Relaxed structures: Ge4H

The hydrogen that caps both faces of a (0001) film of Ge was replaced by F, Cl or Br. The film has 10 atoms in its cell. They relaxed, at the in-plane lattice that an earlier step gave it.

A sheet of Ge4H, with Cl for the outermost H, relaxed in PBE (GPAW):
10
Lattice="4.0615 0 0 -2.0307 3.5174 0 0 0 28.086" pbc="T T F"
Cl 0 2.345 6.465
Ge 0 2.345 8.646
Ge 2.031 1.172 9.44
Ge 2.031 1.172 11.949
Ge 0 2.345 12.791
Ge 0 2.345 15.295
Ge 2.031 1.172 16.137
Ge 2.031 1.172 18.646
Ge 0 2.345 19.44
Cl 0 2.345 21.621
